Relaxed structures from a DFT study of W on B's site in BN (P63/mmc)

They can include metastable forms and reference structures, such as a clean host or a free molecule. Learned potentials proposed many of the starting structures, and made any amorphous part.

A periodic cell (B47N48W, charge +3), relaxed in r2SCAN+rVV10:
96
Lattice="3.7508 -6.4965 6.5286 -7.5016 0 6.5286 -5.001 -8.662 0" pbc="T T T"
N -3.749 -3.587 1.514
N -1.249 -3.612 1.545
B -2.492 -2.894 1.51
N -2.521 -1.46 1.507
B -3.713 -9.48 1.622
B -2.401 -7.205 1.627
N -2.498 -5.775 1.6
B -3.694 -4.987 1.589
B -1.226 -5.048 1.571
B 0.008 -2.913 1.57
N 0.001 -1.449 1.594
B -1.28 -0.807 1.577
N -6.379 -8.009 1.765
N -3.627 -8.014 1.816
N -5.007 -5.633 1.784
W -5.018 -7.214 2.671
N -5 -7.218 4.811
B -3.749 -12.275 4.898
N -2.499 -11.552 4.911
N -5.001 -11.549 4.912
B -7.516 -10.114 4.924
B -2.484 -10.118 4.923
N -8.753 -9.383 4.904
N -1.247 -9.385 4.901
B -8.771 -7.945 4.919
B -1.231 -7.947 4.912
N -7.505 -7.217 4.949
N 0.003 -7.218 4.881
B -7.516 -5.766 4.943
B -2.487 -5.768 4.949
B 0.004 -5.775 4.887
N -1.25 -5.052 4.903
N 1.25 -5.053 4.891
N -6.253 -5.049 4.942
B -6.256 -3.59 4.909
B -3.752 -3.593 4.921
B -1.251 -3.609 4.907
N -5.002 -2.885 4.896
N -2.501 -2.886 4.907
B -5.008 -1.44 4.886
B -5 -10.121 4.953
N -6.252 -9.386 4.952
N -3.748 -9.388 4.956
B -6.3 -7.968 4.995
B -3.699 -7.969 4.995
N -2.494 -7.218 4.953
B -5.001 -5.716 4.993
N -3.748 -5.05 4.95
B -3.855 -13.696 8.117
N -6.259 -12.27 8.128
N -3.761 -12.266 8.124
B -7.507 -11.552 8.142
B -5.032 -11.533 8.116
B -2.57 -11.472 8.123
N -9.979 -10.136 8.113
N -7.497 -10.11 8.135
N -5.007 -10.101 8.119
N -2.519 -10.071 8.073
B -8.729 -9.399 8.125
B -6.254 -9.381 8.134
B -3.777 -9.357 8.104
B -1.259 -9.362 8.065
N -8.716 -7.948 8.112
N -6.242 -7.94 8.118
N -3.76 -7.928 8.111
N -1.261 -7.935 8.08
B -7.471 -7.214 8.123
B -5.003 -7.209 8.145
B -2.513 -7.21 8.116
B -0.024 -7.223 8.06
N -7.498 -5.775 8.123
N -5.007 -5.773 8.145
N -2.516 -5.776 8.131
N -0.041 -5.778 8.072
B -6.248 -5.055 8.142
B -1.288 -5.045 8.11
N -6.25 -3.615 8.128
N -3.747 -3.619 8.147
B -4.989 -2.919 8.13
B -3.758 -5.056 8.153
B -7.507 -14.437 11.411
N -8.752 -13.715 11.419
N -6.254 -13.715 11.434
B -8.749 -12.276 11.416
B -6.255 -12.271 11.42
N -7.5 -11.551 11.421
N -5 -11.55 11.43
B -7.495 -10.109 11.406
B -5.003 -10.102 11.407
N -6.249 -9.384 11.396
N -3.752 -9.382 11.41
B -6.247 -7.941 11.394
B -3.753 -7.937 11.398
N -5 -7.217 11.402
N -2.502 -7.217 11.412
B -5 -5.775 11.403

A periodic cell (B47N48W, charge +1, atomic moments summing to 1.8 μB), relaxed in r2SCAN+rVV10:
96
Lattice="3.7508 -6.4965 6.5286 -7.5016 0 6.5286 -5.001 -8.662 0" pbc="T T T"
N -3.628 -8.011 1.485
B -3.715 -9.432 1.64
B -2.441 -7.225 1.649
N 0.002 -1.446 1.642
N -2.498 -5.776 1.655
B -1.243 -5.052 1.692
B -3.731 -5.009 1.667
N -1.248 -3.611 1.724
B 0.003 -2.895 1.681
B -1.278 -0.76 1.659
N -3.746 -3.589 1.795
B -2.498 -2.889 1.784
N -2.516 -1.458 1.788
B -3.763 -12.264 4.807
N -2.505 -11.545 4.788
N 1.244 -5.051 4.79
N -5.001 -11.549 4.882
B -7.498 -10.108 4.935
B -5.002 -10.103 4.906
B -2.505 -10.094 4.867
N -8.751 -9.384 4.913
N -6.25 -9.384 4.926
N -3.751 -9.382 4.902
N -1.25 -9.384 4.898
B -8.739 -7.945 4.872
B -6.247 -7.941 4.918
B -3.753 -7.937 4.921
B -1.254 -7.938 4.919
N -7.499 -7.219 4.899
N -5 -7.218 4.925
N -2.501 -7.218 4.93
N 0 -7.218 4.902
B -7.497 -5.776 4.893
B -5.001 -5.776 4.928
B -2.503 -5.775 4.936
B -0.012 -5.777 4.875
N -6.251 -5.053 4.917
N -3.751 -5.054 4.943
N -1.251 -5.053 4.92
B -6.249 -3.613 4.909
B -3.749 -3.612 4.945
B -1.253 -3.609 4.919
N -5 -2.889 4.93
N -2.5 -2.888 4.948
B -4.991 -1.453 4.888
W -1.242 -13.717 6.926
N -2.621 -14.504 7.998
N -1.252 -12.132 7.999
N -3.755 -12.268 8.14
B -3.808 -13.718 8.157
N -6.254 -12.272 8.18
B -7.499 -11.552 8.178
B -5.008 -11.544 8.175
B -2.526 -11.497 8.163
N -9.977 -10.136 8.245
N -7.492 -10.111 8.194
N -5.002 -10.104 8.191
B -8.734 -9.394 8.228
B -6.247 -9.384 8.19
B -3.764 -9.365 8.222
N -6.239 -7.941 8.195
N -3.756 -7.929 8.199
B -7.478 -7.219 8.22
B -5 -7.213 8.178
B -2.506 -7.217 8.21
N -7.498 -5.776 8.206
N -5.006 -5.772 8.173
N -2.513 -5.776 8.194
B -6.253 -5.053 8.182
B -3.756 -5.058 8.164
B -1.272 -5.051 8.207
N -6.249 -3.612 8.192
N -3.744 -3.62 8.184
B -4.99 -2.908 8.203
N -2.518 -10.074 8.27
B -1.255 -9.372 8.286
N -8.714 -7.948 8.256
N -1.259 -7.936 8.263
B -0.013 -7.221 8.277
N -0.036 -5.776 8.256
B -7.465 -14.459 11.245
N -8.751 -13.715 11.248
B -8.753 -12.231 11.239
B -5.037 -5.795 11.241
N -6.245 -13.713 11.32
B -6.24 -12.265 11.329
N -7.497 -11.545 11.314
B -3.751 -7.953 11.34
N -5.002 -7.224 11.32
N -2.498 -7.225 11.331
N -5 -11.549 11.392
B -7.502 -10.096 11.392
B -5.001 -10.106 11.405
N -6.251 -9.384 11.416
N -3.751 -9.385 11.407
B -6.26 -7.945 11.395

A periodic cell (B47N48W, charge -1), relaxed in r2SCAN+rVV10:
96
Lattice="3.7508 -6.4965 6.5286 -7.5016 0 6.5286 -5.001 -8.662 0" pbc="T T T"
N -3.62 -8.015 1.33
B -3.715 -9.41 1.557
B -2.461 -7.236 1.562
N -2.499 -5.775 1.59
B -3.749 -5.015 1.581
N 0.001 -1.446 1.583
B -1.281 -0.743 1.576
B -1.253 -5.056 1.68
N -1.249 -3.611 1.728
B 0.002 -2.885 1.673
N -3.746 -3.591 1.81
B -2.5 -2.887 1.8
N -2.513 -1.457 1.803
B -3.766 -12.262 4.823
N -2.521 -11.538 4.816
N 1.231 -5.041 4.816
N -5.014 -11.541 4.872
B -7.507 -10.101 4.937
B -5.007 -10.099 4.896
B -2.506 -10.108 4.882
N -8.754 -9.382 4.935
N -6.255 -9.38 4.923
N -3.756 -9.379 4.901
N -1.25 -9.385 4.924
B -8.752 -7.934 4.89
B -6.25 -7.938 4.907
B -3.75 -7.939 4.91
B -1.246 -7.943 4.932
N -7.495 -7.217 4.899
N -4.999 -7.218 4.909
N -2.499 -7.219 4.928
N 0.001 -7.218 4.926
B -7.494 -5.776 4.887
B -4.997 -5.778 4.915
B -2.5 -5.776 4.929
B 0 -5.77 4.891
N -6.244 -5.057 4.91
N -3.749 -5.054 4.933
N -1.256 -5.05 4.918
B -6.248 -3.615 4.91
B -3.752 -3.611 4.943
B -1.257 -3.607 4.913
N -5 -2.893 4.938
N -2.505 -2.885 4.947
B -5.007 -1.447 4.913
W -1.246 -13.717 6.709
N -2.636 -14.516 7.835
N -1.25 -12.111 7.834
B -3.791 -13.732 8.074
N -3.752 -12.27 8.079
B -2.505 -11.505 8.076
N -6.251 -12.273 8.202
B -7.497 -11.554 8.213
B -4.997 -11.552 8.174
N -7.491 -10.112 8.226
N -5 -10.106 8.212
B -8.738 -9.392 8.244
B -6.246 -9.386 8.224
N -6.241 -7.942 8.227
N -3.756 -7.929 8.237
B -7.484 -7.22 8.241
B -5 -7.212 8.216
N -7.5 -5.776 8.217
N -5.007 -5.773 8.186
N -2.511 -5.776 8.211
B -6.254 -5.052 8.208
B -3.755 -5.057 8.203
B -1.268 -5.054 8.239
N -6.249 -3.612 8.206
N -3.744 -3.619 8.198
B -4.989 -2.903 8.227
N -9.979 -10.133 8.25
N -2.517 -10.077 8.281
B -3.759 -9.368 8.251
B -1.254 -9.375 8.309
N -8.718 -7.947 8.259
N -1.258 -7.935 8.304
B -2.504 -7.215 8.254
B -0.009 -7.219 8.303
N -0.032 -5.776 8.27
N -8.752 -13.717 11.041
B -7.507 -14.434 11.405
N -6.232 -13.703 11.357
B -8.752 -12.277 11.383
B -6.237 -12.265 11.358
N -7.482 -11.541 11.353
N -4.988 -11.547 11.393
B -7.497 -10.111 11.423
B -4.998 -10.108 11.416
N -6.247 -9.387 11.441
N -3.747 -9.396 11.414
B -3.749 -7.956 11.374
B -6.245 -7.943 11.427
N -4.999 -7.24 11.359
N -2.501 -7.242 11.372
B -4.997 -5.772 11.38

A periodic cell (B47N48W, charge -3), relaxed in r2SCAN+rVV10:
96
Lattice="3.7508 -6.4965 6.5286 -7.5016 0 6.5286 -5.001 -8.662 0" pbc="T T T"
B -3.728 -9.374 1.714
N -6.317 -7.975 1.719
N -3.681 -7.981 1.714
B -2.5 -7.243 1.708
N -2.497 -5.774 1.668
N -5.004 -5.695 1.697
B -1.26 -5.057 1.653
B -3.773 -5.046 1.72
N -1.25 -3.61 1.671
B -2.503 -2.885 1.73
B 0 -2.877 1.655
N 0.002 -1.449 1.668
B -1.266 -0.705 1.724
N -3.748 -3.59 1.766
N -2.514 -1.456 1.759
B -3.761 -12.265 4.8
N -5.02 -11.538 4.825
N -2.53 -11.528 4.819
B -2.511 -10.111 4.849
B -7.494 -5.776 4.838
B 0.001 -5.765 4.844
N 1.216 -5.039 4.806
B -7.51 -10.098 4.901
B -5.009 -10.099 4.858
N -8.752 -9.383 4.901
N -6.257 -9.379 4.895
N -3.761 -9.375 4.866
N -1.251 -9.384 4.881
B -8.752 -7.927 4.853
B -6.246 -7.935 4.864
B -3.753 -7.937 4.872
B -1.244 -7.945 4.889
N -7.489 -7.215 4.861
N -4.998 -7.217 4.912
N -2.499 -7.218 4.901
N -0.001 -7.219 4.875
B -4.998 -5.781 4.873
B -2.502 -5.778 4.888
N -6.243 -5.057 4.875
N -3.75 -5.055 4.903
N -1.263 -5.049 4.862
B -6.248 -3.616 4.853
B -3.752 -3.614 4.897
B -1.258 -3.605 4.864
N -4.996 -2.899 4.877
N -2.507 -2.884 4.905
B -5.012 -1.448 4.863
W -1.247 -13.721 6.769
B -3.75 -13.738 8.233
N -6.253 -12.273 8.165
N -3.755 -12.269 8.171
B -7.498 -11.555 8.183
B -4.991 -11.557 8.16
B -2.483 -11.537 8.229
N -7.492 -10.111 8.17
N -5.001 -10.105 8.156
B -8.744 -9.389 8.222
B -6.247 -9.386 8.159
B -3.754 -9.373 8.195
N -8.721 -7.947 8.245
N -6.243 -7.942 8.155
N -3.756 -7.932 8.173
N -1.258 -7.936 8.228
B -7.492 -7.22 8.189
B -5 -7.212 8.169
B -2.503 -7.215 8.206
N -7.499 -5.776 8.167
N -5.005 -5.773 8.165
N -2.51 -5.776 8.182
B -6.254 -5.051 8.177
B -3.754 -5.056 8.197
B -1.26 -5.056 8.21
N -6.249 -3.612 8.173
N -3.745 -3.618 8.179
B -4.992 -2.896 8.213
N -9.98 -10.129 8.252
N -2.515 -10.079 8.26
B -1.253 -9.379 8.259
B -0.004 -7.218 8.256
N -0.028 -5.777 8.253
N -8.752 -13.716 11.198
N -6.218 -13.703 11.349
B -6.243 -12.269 11.321
N -7.476 -11.532 11.333
N -4.984 -11.547 11.323
B -4.996 -10.109 11.33
N -6.245 -9.388 11.33
N -3.743 -9.399 11.334
B -3.749 -7.948 11.326
N -5.003 -7.251 11.328
B -7.493 -10.117 11.355
B -6.237 -7.944 11.352
N -2.493 -7.253 11.351
B -7.493 -14.44 11.605
B -8.752 -12.264 11.6
B -5.01 -5.779 11.596

A periodic cell (B47N48W, charge -3, atomic moments summing to 1.5 μB), relaxed in r2SCAN+rVV10:
96
Lattice="3.7508 -6.4965 6.5286 -7.5016 0 6.5286 -5.001 -8.662 0" pbc="T T T"
B -0.001 -2.875 1.645
N -0.001 -1.45 1.627
B -1.27 -0.716 1.586
B -3.73 -9.369 1.688
B -1.262 -5.057 1.693
N -1.251 -3.611 1.68
B -2.505 -2.884 1.734
N -2.515 -1.454 1.739
B -2.497 -7.25 1.794
N -2.498 -5.776 1.769
B -3.78 -5.044 1.826
N -3.748 -3.589 1.771
N -3.68 -7.986 1.853
N -5.009 -5.702 1.888
B -3.76 -12.261 4.815
N -5.022 -11.542 4.842
N -2.536 -11.523 4.756
B -2.516 -10.111 4.819
B -8.759 -7.931 4.848
B -7.498 -5.778 4.848
B -5.016 -1.453 4.849
B -7.515 -10.102 4.891
B -5.011 -10.101 4.851
N -8.756 -9.387 4.886
N -6.261 -9.382 4.878
N -3.766 -9.376 4.856
N -1.254 -9.383 4.876
B -6.252 -7.938 4.865
B -3.757 -7.94 4.865
B -1.245 -7.946 4.911
N -7.494 -7.219 4.854
N -5.003 -7.221 4.907
N -2.501 -7.22 4.918
N 0.001 -7.218 4.927
B -5.001 -5.784 4.876
B -2.5 -5.78 4.919
B 0.011 -5.766 4.908
N -6.248 -5.061 4.891
N -3.75 -5.06 4.924
N -1.257 -5.052 4.914
N 1.233 -5.04 4.87
B -6.252 -3.621 4.87
B -3.756 -3.619 4.909
B -1.259 -3.608 4.892
N -5 -2.905 4.88
N -2.51 -2.889 4.913
W -1.112 -13.614 6.827
N -2.608 -14.496 7.897
B -3.764 -13.736 8.112
N -7.491 -10.11 8.147
N -5 -10.104 8.147
B -6.244 -9.386 8.148
N -6.24 -7.94 8.145
N -6.253 -12.274 8.164
N -3.759 -12.272 8.162
B -7.497 -11.554 8.164
B -4.99 -11.558 8.16
B -2.478 -11.546 8.236
N -9.981 -10.128 8.171
N -2.514 -10.083 8.2
B -8.743 -9.389 8.185
B -3.751 -9.375 8.16
B -1.255 -9.381 8.239
N -8.717 -7.946 8.237
N -3.755 -7.932 8.156
N -1.26 -7.938 8.216
B -7.49 -7.22 8.187
B -4.998 -7.211 8.156
B -2.504 -7.215 8.199
B -0.008 -7.22 8.243
N -7.5 -5.775 8.182
N -5.005 -5.772 8.158
N -2.51 -5.776 8.189
N -0.03 -5.78 8.247
B -3.753 -5.055 8.187
B -1.261 -5.056 8.22
B -6.255 -5.048 8.172
N -6.248 -3.611 8.162
N -3.744 -3.617 8.154
B -4.991 -2.894 8.168
N -8.746 -13.711 11.159
B -6.247 -12.271 11.332
N -7.478 -11.531 11.338
N -4.988 -11.549 11.348
N -2.495 -7.261 11.324
N -6.225 -13.705 11.353
B -7.494 -10.115 11.374
B -4.999 -10.111 11.369
N -6.244 -9.383 11.383
N -3.747 -9.401 11.371
B -3.745 -7.951 11.363
B -6.234 -7.936 11.42
N -4.996 -7.237 11.406
B -4.967 -5.754 11.526
B -7.517 -14.447 11.579
B -8.771 -12.274 11.551

A periodic cell (B47N48W, charge -2, atomic moments summing to 0.8 μB), relaxed in r2SCAN+rVV10:
96
Lattice="3.7508 -6.4965 6.5286 -7.5016 0 6.5286 -5.001 -8.662 0" pbc="T T T"
N -3.669 -7.992 1.537
B -3.725 -9.387 1.648
B -2.491 -7.24 1.644
N -2.498 -5.773 1.625
B -3.763 -5.03 1.638
N 0.001 -1.45 1.629
B -1.258 -5.057 1.67
N -1.25 -3.611 1.712
B 0 -2.882 1.67
B -1.273 -0.723 1.651
N -3.749 -3.591 1.815
B -2.503 -2.886 1.792
N -2.514 -1.457 1.81
B -3.767 -12.261 4.793
N -2.53 -11.53 4.786
N 1.219 -5.038 4.782
N -5.019 -11.538 4.85
B -7.509 -10.1 4.931
B -5.009 -10.098 4.885
B -2.51 -10.109 4.858
N -8.754 -9.382 4.924
N -6.257 -9.378 4.921
N -3.759 -9.376 4.891
N -1.251 -9.385 4.905
B -8.75 -7.93 4.867
B -6.248 -7.936 4.903
B -3.751 -7.938 4.907
B -1.245 -7.944 4.92
N -7.491 -7.216 4.888
N -4.998 -7.217 4.927
N -2.499 -7.219 4.928
N 0 -7.218 4.906
B -7.494 -5.775 4.872
B -4.997 -5.779 4.917
B -2.501 -5.777 4.925
B -0.001 -5.767 4.862
N -6.244 -5.057 4.908
N -3.749 -5.056 4.938
N -1.26 -5.049 4.901
B -6.248 -3.616 4.897
B -3.752 -3.613 4.939
B -1.258 -3.605 4.898
N -4.998 -2.898 4.927
N -2.506 -2.884 4.943
B -5.008 -1.45 4.892
W -1.219 -13.713 6.684
N -2.591 -14.497 7.991
N -1.248 -12.146 7.953
B -3.763 -13.738 8.129
N -3.751 -12.271 8.1
B -2.49 -11.522 8.123
N -6.25 -12.274 8.18
B -7.497 -11.555 8.195
B -4.992 -11.556 8.16
N -7.492 -10.112 8.198
N -5 -10.106 8.186
B -8.742 -9.391 8.24
B -6.247 -9.387 8.193
B -3.756 -9.372 8.232
N -6.244 -7.942 8.192
N -3.756 -7.931 8.213
B -7.492 -7.221 8.218
B -5.001 -7.213 8.194
B -2.504 -7.214 8.238
N -7.5 -5.777 8.192
N -5.006 -5.774 8.171
N -2.509 -5.776 8.195
B -6.254 -5.053 8.191
B -3.754 -5.056 8.196
B -1.261 -5.056 8.225
N -6.249 -3.613 8.19
N -3.744 -3.618 8.182
B -4.991 -2.899 8.22
N -9.98 -10.131 8.259
N -2.515 -10.078 8.283
B -1.254 -9.375 8.305
N -8.724 -7.946 8.262
N -1.258 -7.934 8.284
B -0.006 -7.218 8.299
N -0.026 -5.776 8.267
N -8.751 -13.719 11.079
N -6.221 -13.702 11.327
B -6.24 -12.266 11.327
N -7.478 -11.536 11.325
B -3.749 -7.955 11.349
N -2.496 -7.253 11.345
N -5.001 -7.248 11.336
N -4.986 -11.547 11.364
B -7.495 -10.114 11.389
B -4.997 -10.109 11.385
N -6.246 -9.388 11.4
N -3.745 -9.399 11.39
B -6.242 -7.944 11.395
B -7.499 -14.438 11.458
B -8.757 -12.277 11.454
B -5.002 -5.77 11.451

A periodic cell (B47N48W, atomic moments summing to 0.9 μB), relaxed in r2SCAN+rVV10:
96
Lattice="3.7508 -6.4965 6.5286 -7.5016 0 6.5286 -5.001 -8.662 0" pbc="T T T"
N -3.626 -8.036 1.377
B -3.716 -9.44 1.585
B -2.459 -7.24 1.592
N -2.51 -5.784 1.617
B -3.747 -5.012 1.607
N 0.001 -1.453 1.606
B -1.275 -0.745 1.616
B -1.258 -5.058 1.689
N -1.254 -3.614 1.725
B -0.002 -2.895 1.677
N -3.751 -3.588 1.786
B -2.501 -2.886 1.781
N -2.514 -1.454 1.788
B -3.766 -12.27 4.832
N -2.508 -11.545 4.78
N -5.009 -11.546 4.875
B -7.504 -10.108 4.923
B -5.006 -10.104 4.893
B -2.504 -10.102 4.86
N -8.755 -9.384 4.903
N -6.255 -9.385 4.917
N -3.753 -9.384 4.895
N -1.251 -9.385 4.897
B -8.743 -7.943 4.858
B -6.249 -7.942 4.906
B -3.753 -7.941 4.912
B -1.249 -7.938 4.931
N -7.499 -7.22 4.893
N -5.001 -7.22 4.916
N -2.502 -7.22 4.928
N 0 -7.218 4.948
B -7.497 -5.778 4.885
B -5.002 -5.779 4.918
B -2.504 -5.777 4.931
B -0.002 -5.77 4.922
N -6.251 -5.055 4.909
N -3.754 -5.055 4.933
N -1.257 -5.053 4.925
N 1.237 -5.043 4.877
B -6.252 -3.614 4.903
B -3.754 -3.613 4.936
B -1.256 -3.61 4.916
N -5.003 -2.89 4.924
N -2.505 -2.889 4.939
B -5.001 -1.449 4.88
W -1.236 -13.71 6.807
N -2.616 -14.5 7.943
N -1.268 -12.107 7.881
B -3.792 -13.719 8.11
N -3.757 -12.261 8.1
B -2.528 -11.488 8.105
N -6.253 -12.269 8.178
B -7.499 -11.552 8.181
B -5.005 -11.542 8.165
N -9.976 -10.143 8.239
N -7.493 -10.111 8.201
N -5.002 -10.099 8.202
B -8.738 -9.396 8.223
B -6.248 -9.382 8.207
B -3.764 -9.358 8.24
N -8.719 -7.95 8.244
N -6.243 -7.941 8.221
N -3.758 -7.923 8.225
B -7.484 -7.219 8.235
B -5.004 -7.208 8.209
B -2.506 -7.212 8.228
N -7.508 -5.777 8.222
N -5.01 -5.77 8.184
N -2.512 -5.773 8.196
B -6.259 -5.055 8.206
B -3.758 -5.058 8.176
B -1.267 -5.049 8.208
N -6.253 -3.615 8.204
N -3.743 -3.62 8.182
B -4.992 -2.913 8.209
N -2.521 -10.065 8.274
B -1.256 -9.367 8.287
N -1.258 -7.93 8.279
B -0.008 -7.216 8.279
N -0.032 -5.773 8.253
N -8.743 -13.709 11.113
B -7.474 -14.447 11.228
B -8.747 -12.242 11.224
N -6.238 -13.709 11.292
B -6.237 -12.264 11.31
N -7.488 -11.541 11.291
N -2.501 -7.226 11.325
N -4.995 -11.549 11.386
B -7.499 -10.098 11.392
B -5.001 -10.106 11.413
N -6.25 -9.385 11.433
N -3.75 -9.39 11.411
B -3.758 -7.952 11.374
N -4.998 -7.233 11.414
B -6.248 -7.939 11.45
B -4.995 -5.77 11.478

A periodic cell (B47N48W, charge +2, atomic moments summing to 0.9 μB), relaxed in r2SCAN+rVV10:
96
Lattice="3.7508 -6.4965 6.5286 -7.5016 0 6.5286 -5.001 -8.662 0" pbc="T T T"
N -3.751 -3.591 1.501
N -1.252 -3.612 1.546
B -2.498 -2.891 1.499
N -2.517 -1.459 1.486
B -3.708 -9.466 1.644
B -2.437 -7.217 1.607
N -2.505 -5.778 1.585
B -1.243 -5.052 1.566
B -3.72 -5.004 1.596
B 0.002 -2.906 1.586
N 0.002 -1.448 1.62
B -1.277 -0.778 1.561
N -6.354 -7.997 1.66
N -3.632 -8.026 1.814
N -5.016 -5.627 1.838
W -5.036 -7.241 2.754
B -3.748 -12.275 4.895
N -2.499 -11.552 4.901
N -5 -11.55 4.917
B -7.513 -10.112 4.911
B -2.487 -10.117 4.924
N -8.752 -9.383 4.882
N -1.248 -9.385 4.888
B -8.767 -7.944 4.901
B -1.233 -7.946 4.905
N -4.998 -7.217 4.933
N 0.002 -7.218 4.863
B 0.004 -5.775 4.877
N -1.25 -5.052 4.903
N 1.25 -5.053 4.875
B -6.256 -3.592 4.924
B -3.751 -3.594 4.93
B -1.25 -3.609 4.906
N -5.001 -2.886 4.9
N -2.5 -2.886 4.901
B -5.006 -1.44 4.873
B -5 -10.12 4.967
N -6.251 -9.387 4.961
N -3.748 -9.388 4.984
B -6.293 -7.963 5.02
B -3.704 -7.965 5.044
N -7.505 -7.216 4.954
N -2.494 -7.217 4.972
B -7.515 -5.766 4.96
B -2.488 -5.767 4.967
N -6.254 -5.047 4.99
N -3.748 -5.048 4.991
B -5.001 -5.721 5.054
B -0.015 -7.219 8.04
N -0.032 -5.774 8.048
B -3.819 -13.705 8.095
N -6.255 -12.27 8.128
N -3.756 -12.263 8.148
B -7.503 -11.553 8.138
B -5.02 -11.537 8.13
N -9.974 -10.145 8.098
N -7.496 -10.111 8.13
N -5.007 -10.1 8.127
N -2.522 -10.064 8.077
B -8.734 -9.398 8.11
B -6.254 -9.381 8.134
B -3.774 -9.356 8.105
B -1.258 -9.364 8.061
N -8.725 -7.948 8.086
N -6.246 -7.938 8.12
N -3.759 -7.924 8.109
N -1.258 -7.933 8.066
B -7.483 -7.216 8.113
B -5.005 -7.209 8.144
B -2.507 -7.211 8.109
N -7.504 -5.776 8.118
N -5.009 -5.772 8.142
N -2.511 -5.775 8.125
B -6.255 -5.055 8.141
B -3.756 -5.058 8.149
B -1.276 -5.047 8.101
N -6.253 -3.615 8.134
N -3.745 -3.623 8.14
B -4.989 -2.92 8.123
B -2.553 -11.473 8.168
B -7.506 -14.437 11.394
N -8.752 -13.716 11.397
N -6.253 -13.715 11.412
B -8.749 -12.276 11.403
B -6.254 -12.272 11.408
N -7.5 -11.55 11.401
N -5.001 -11.549 11.428
B -7.497 -10.109 11.392
B -5.002 -10.102 11.402
N -6.25 -9.384 11.379
N -3.751 -9.381 11.407
B -6.248 -7.941 11.377
B -3.753 -7.936 11.386
N -5.001 -7.217 11.379
N -2.501 -7.218 11.393
B -5 -5.775 11.39
